Relaxed structures: NbPt2

Films of NbPt2 with (010) faces were cut to different thicknesses. Each has the bulk's composition, and bare surfaces. The in-plane lattice was held at the bulk's, and all atoms relaxed.

The (010) surface of NbPt2 (Immm), 4.0 Å film, relaxed in PBEsol (VASP):
6
Lattice="8.4518 0 0 0 2.7874 0 0 0 14.9757" pbc="T T F"
Pt 1.994 1.394 6.113
Pt 6.458 1.394 6.113
Nb 0 0 7.42
Nb 4.226 1.394 7.556
Pt 2.232 0 8.863
Pt 6.22 0 8.863

The (010) surface of NbPt2 (Immm), 5.9 Å film, relaxed in PBEsol (VASP):
9
Lattice="8.4518 0 0 0 2.7874 0 0 0 16.9514" pbc="T T F"
Pt 1.409 1.394 6.541
Pt 7.043 1.394 6.541
Nb 4.226 1.394 6.609
Nb 0 0 8.476
Pt 2.852 0 8.476
Pt 5.6 0 8.476
Nb 4.226 1.394 10.342
Pt 1.409 1.394 10.411
Pt 7.043 1.394 10.411

The (010) surface of NbPt2 (Immm), 7.9 Å film, relaxed in PBEsol (VASP):
12
Lattice="8.4518 0 0 0 2.7874 0 0 0 18.9271" pbc="T T F"
Pt 1.465 1.394 6.506
Pt 6.987 1.394 6.506
Nb 4.226 1.394 6.65
Nb 0 0 8.395
Pt 2.858 0 8.515
Pt 5.594 0 8.515
Pt 1.368 1.394 10.412
Pt 7.084 1.394 10.412
Nb 4.226 1.394 10.532
Nb 0 0 12.277
Pt 2.761 0 12.421
Pt 5.691 0 12.421

The (010) surface of NbPt2 (Immm), 9.9 Å film, relaxed in PBEsol (VASP):
15
Lattice="8.4518 0 0 0 2.7874 0 0 0 20.9029" pbc="T T F"
Pt 1.447 1.394 6.498
Pt 7.005 1.394 6.498
Nb 4.226 1.394 6.644
Nb 0 0 8.414
Pt 2.838 0 8.497
Pt 5.614 0 8.497
Pt 1.368 1.394 10.451
Nb 4.226 1.394 10.451
Pt 7.084 1.394 10.451
Pt 2.838 0 12.406
Pt 5.614 0 12.406
Nb 0 0 12.488
Nb 4.226 1.394 14.258
Pt 1.447 1.394 14.405
Pt 7.005 1.394 14.405
